Relaxed structures: TaNbO4

Hydrostatic pressure was applied to TaNbO4. The atoms and the lattice relaxed at each pressure.

TaNbO4 (Pmn21), unstable to distortion according to a learned potential, relaxed in r2SCAN (VASP):
{"group": "Pmn2_1", "cell": {"a": 2.906, "b": 9.901, "c": 4.933}, "sites": [["Nb", "2a", 0, 0.623, 0.0022], ["O", "2a", 0, 0.2656, 0.7155], ["O", "2a", 0, 0.479, 0.2797], ["O", "2a", 0, 0.7758, 0.7095], ["O", "2a", 0, 0.981, 0.2967], ["Ta", "2a", 0, 0.1266, 0.9964]]}

TaNbO4 (Pmn21), at 5 GPa, relaxed in r2SCAN (VASP):
{"group": "Pmn2_1", "cell": {"a": 2.881, "b": 9.853, "c": 4.902}, "sites": [["Nb", "2a", 0, 0.6233, 0.0014], ["O", "2a", 0, 0.2663, 0.7165], ["O", "2a", 0, 0.4786, 0.2779], ["O", "2a", 0, 0.7753, 0.7125], ["O", "2a", 0, 0.9814, 0.2947], ["Ta", "2a", 0, 0.1265, 0.997]]}

TaNbO4 (Pmn21), at 5 GPa, relaxed in PBEsol (VASP):
{"group": "Pmn2_1", "cell": {"a": 2.865, "b": 9.822, "c": 4.893}, "sites": [["Nb", "2a", 0, 0.6232, 0.0016], ["O", "2a", 0, 0.2668, 0.7146], ["O", "2a", 0, 0.4787, 0.2798], ["O", "2a", 0, 0.7742, 0.7121], ["O", "2a", 0, 0.9812, 0.2944], ["Ta", "2a", 0, 0.1265, 0.9975]]}

TaNbO4 (Pmn21), at 10 GPa, relaxed in r2SCAN (VASP):
{"group": "Pmn2_1", "cell": {"a": 2.859, "b": 9.812, "c": 4.873}, "sites": [["Nb", "2a", 0, 0.6234, 0.0009], ["O", "2a", 0, 0.2669, 0.7174], ["O", "2a", 0, 0.478, 0.2759], ["O", "2a", 0, 0.7751, 0.7153], ["O", "2a", 0, 0.9816, 0.293], ["Ta", "2a", 0, 0.1263, 0.9975]]}

TaNbO4 (Pmn21), at 10 GPa, relaxed in PBEsol (VASP):
{"group": "Pmn2_1", "cell": {"a": 2.847, "b": 9.774, "c": 4.863}, "sites": [["Nb", "2a", 0, 0.6233, 0.0012], ["O", "2a", 0, 0.2671, 0.7151], ["O", "2a", 0, 0.4782, 0.2781], ["O", "2a", 0, 0.7741, 0.7139], ["O", "2a", 0, 0.9815, 0.2937], ["Ta", "2a", 0, 0.1265, 0.998]]}

TaNbO4 (Pmn21), at 20 GPa, relaxed in r2SCAN (VASP):
{"group": "Pmn2_1", "cell": {"a": 2.81, "b": 9.899, "c": 4.649}, "sites": [["Nb", "2a", 0, 0.6231, 0.9987], ["O", "2a", 0, 0.2847, 0.7555], ["O", "2a", 0, 0.4613, 0.2351], ["O", "2a", 0, 0.791, 0.7594], ["O", "2a", 0, 0.9645, 0.2516], ["Ta", "2a", 0, 0.127, 0.9997]]}

TaNbO4 (Pmn21), at 20 GPa, relaxed in PBEsol (VASP):
{"group": "Pmn2_1", "cell": {"a": 2.805, "b": 9.896, "c": 4.596}, "sites": [["Nb", "2a", 0, 0.6226, 0.9984], ["O", "2a", 0, 0.2861, 0.7567], ["O", "2a", 0, 0.4594, 0.2315], ["O", "2a", 0, 0.7928, 0.7624], ["O", "2a", 0, 0.9629, 0.2507], ["Ta", "2a", 0, 0.1274, 0.0003]]}
